Trigonal NbTaS3Te from first principles

NbTaS3Te was modelled from MoVS3Te (P3m1; itself made from MoS2 by substitution) by replacing Mo by Nb, then replacing V by Ta.

Our DFT code relaxed the cell in rVV10, with our DFT code's soft PAW datasets, plane waves to 420 eV, Gaussian smearing of 0.1 eV. A copy was also relaxed with the hybrid HSE06+D3(BJ) (our DFT code) and r2SCAN+D3(BJ) (our DFT code).

Computing times, on virtual CPUs of a shared Intel Xeon server
Method | k-points | One run
rVV10 (our DFT code) | 12×12×3 | 62 s on 1 CPU
MS-B86bl (VASP) | 12×12×3 | not given
r2SCAN+D3(BJ) (our DFT code) | 12×12×3 | 56 s on 1 CPU
HSE06+D3(BJ) (our DFT code) | 10×10×3 | 98 s on 4 CPUs
One run is the wall time to compute the 6-atom cell from scratch, at fixed geometry with those k-points, plus any analysis of its bands, orbitals and charges, which differs between methods.

The formation energy's elemental references include the S8 molecule. HSE06+D3(BJ) (our DFT code): In tests on layered crystals, this functional made a layer's own lattice about 1% too small, and put the layers about 3% too close. HSE06+D3(BJ) tends to make a metal's bands too wide and its moments too large, so a GGA is often nearer to measurement. The density of states is a broadened average over interpolated bands, and can be 20% or more from the value at the Fermi level itself. The geometry comes from the rVV10 functional, which tends to make lattice constants too large, by up to about 3%.

{"space_group": "P3m1 (No. 156)", "abc_angstrom": [3.459, 3.459, 12.676], "angles": [90, 90, 120], "sites": [["S", "1c", 0.6667, 0.3333, 0.6191], ["S", "1b", 0.3333, 0.6667, 0.389], ["S", "1c", 0.6667, 0.3333, 0.8628], ["Ta", "1c", 0.6667, 0.3333, 0.2739], ["Nb", "1b", 0.3333, 0.6667, 0.7402], ["Te", "1b", 0.3333, 0.6667, 0.115]]}

At 0 K, rVV10 finds no imaginary vibration at the zone centre, though HSE06+D3(BJ) finds it unstable against strain.

Property | Method and value
Formation energy (eV/atom) | rVV10 gives −0.910, HSE06+D3(BJ) gives −1.036, r2SCAN+D3(BJ) gives −1.036
Volume per atom (Å³) | rVV10 gives 21.89, HSE06+D3(BJ) gives 19.63, r2SCAN+D3(BJ) gives 21.18
Bulk modulus (GPa) | rVV10 gives 49, r2SCAN+D3(BJ) gives 51
Density of states at E_F (states/eV per atom) | rVV10 gives 0.98, HSE06+D3(BJ) gives 0.71, r2SCAN+D3(BJ) gives 0.90

It has no band gap in rVV10, and the states at the Fermi level are mainly Nb d and Ta d. It has none in HSE06+D3(BJ) either.